Co3PtPdNi (Pmm2)

Co3PtPdNi was derived from Fe3PtPdNi (Pmm2; itself made from FePd by substitution) by replacing Fe by Co.

The geometry is from PBE (VASP, 500 eV cutoff) under symmetry constraints. Values from the machine-learned potential PET-OMat-S follow a separate relaxation.

Computing times, on virtual CPUs of a shared server
Method | k-points | One run
PBE (VASP) | 15×11×5 | 2.7 min on 6 CPUs
PET-OMat-S | n/a | under 1 s on 1 CPU
One run is the wall time to compute the 6-atom cell from scratch, at fixed geometry with those k-points, plus any analysis of its bands, orbitals and charges, which differs between methods.

The density of states is a broadened average over interpolated bands, and can be 20% or more from the value at the Fermi level itself. The spins were started parallel, and another order may lie lower.

Formation energy (eV/atom): PBE gives 0.005, PET-OMat-S gives 0.000
Spin moment per atom (μB): PBE gives 1.15
Volume per atom (Å³): PBE gives 12.62, PET-OMat-S gives 12.56
Bulk modulus (GPa): PET-OMat-S gives 153
Density of states at E_F (states/eV per atom): PBE gives 1.19

It has no band gap in PBE, and the states at the Fermi level are mainly Co d.

At 0 K, PET-OMat-S finds no imaginary vibration in a supercell of 48 atoms.

The crystal is orthorhombic, Pmm2 (No. 25), with a = 2.631 Å, b = 3.677 Å, c = 7.828 Å. Its sites are Co 1a (0, 0, 0.986), 1a (0, 0, 0.682), 1a (0, 0, 0.331); Ni 1d (1/2, 1/2, 0.833); Pd 1d (1/2, 1/2, 0.509); Pt 1d (1/2, 1/2, 0.159).